Relaxed structures: Zr2SiGe

In Zr2SiGe, a fraction x of the Zr atoms was replaced by Ta. Every composition used one cell of 8 atoms with 4 of these sites, and the atoms and the lattice relaxed.

ZrTaSiGe (Pmmm), relaxed in PBE (VASP):
{"group": "Pmmm", "cell": {"a": 3.769, "b": 3.833, "c": 4.866}, "sites": [["Ge", "1g", 0, 0.5, 0.5], ["Si", "1f", 0.5, 0.5, 0], ["Ta", "1a", 0, 0, 0], ["Zr", "1d", 0.5, 0, 0.5]]}

Ta2SiGe (Pmmm), relaxed in PBE (VASP):
{"group": "Pmmm", "cell": {"a": 3.538, "b": 3.891, "c": 4.778}, "sites": [["Ge", "1g", 0, 0.5, 0.5], ["Si", "1f", 0.5, 0.5, 0], ["Ta", "1a", 0, 0, 0], ["Ta", "1d", 0.5, 0, 0.5]]}
